Relaxed structures: LaAuS2

A uniaxial stress strained LaAuS2 along [100]. Positive strain is tensile. Indices refer to the conventional cell of the ordered crystal (P21/m). The atoms and the rest of the lattice relaxed, so that the only stress is the imposed one.

LaAuS2 (P21/m), +1.2% uniaxial strain along [100], relaxed in PBEsol:
{"group": "P2_1/m", "cell": {"a": 4.499, "b": 5.561, "c": 9.98, "beta": 102.27}, "sites": [["Au", "2a", 0, 0, 0], ["La", "2e", 0.3091, 0.25, 0.626], ["S", "2e", 0.1034, 0.75, 0.1884], ["S", "2e", 0.2772, 0.75, 0.5576]]}

LaAuS2 (P21/m), +2.4% uniaxial strain along [100], relaxed in PBEsol:
{"group": "P2_1/m", "cell": {"a": 4.552, "b": 5.552, "c": 9.941, "beta": 102.62}, "sites": [["Au", "2a", 0, 0, 0], ["La", "2e", 0.3099, 0.25, 0.6261], ["S", "2e", 0.1021, 0.75, 0.1897], ["S", "2e", 0.277, 0.75, 0.5566]]}

LaAuS2 (P21/m), +3.6% uniaxial strain along [100], relaxed in PBEsol:
{"group": "P2_1/m", "cell": {"a": 4.606, "b": 5.544, "c": 9.9, "beta": 102.91}, "sites": [["Au", "2a", 0, 0, 0], ["La", "2e", 0.3104, 0.25, 0.6263], ["S", "2e", 0.1017, 0.75, 0.191], ["S", "2e", 0.2767, 0.75, 0.5558]]}

LaAuS2 (P21/m), +3.6% uniaxial strain along [100], other dimensions held, relaxed in PBEsol:
{"group": "P2_1/m", "cell": {"a": 4.606, "b": 5.569, "c": 10.032, "beta": 102.27}, "sites": [["Au", "2a", 0, 0, 0], ["La", "2e", 0.3087, 0.25, 0.627], ["S", "2e", 0.105, 0.75, 0.1885], ["S", "2e", 0.274, 0.75, 0.5525]]}
